Relaxed structures: GaSb

In GaSb, every Ga atom was replaced by Al or In. Each began in the structure of GaSb, and the atoms and the lattice relaxed within its symmetry.

AlSb (F-43m), held on the lattice of GaSb, relaxed in PBE:
{"group": "F-43m", "cell": {"a": 6.215}, "sites": [["Al", "4a", 0, 0, 0], ["Sb", "4d", 0.25, 0.25, 0.75]]}
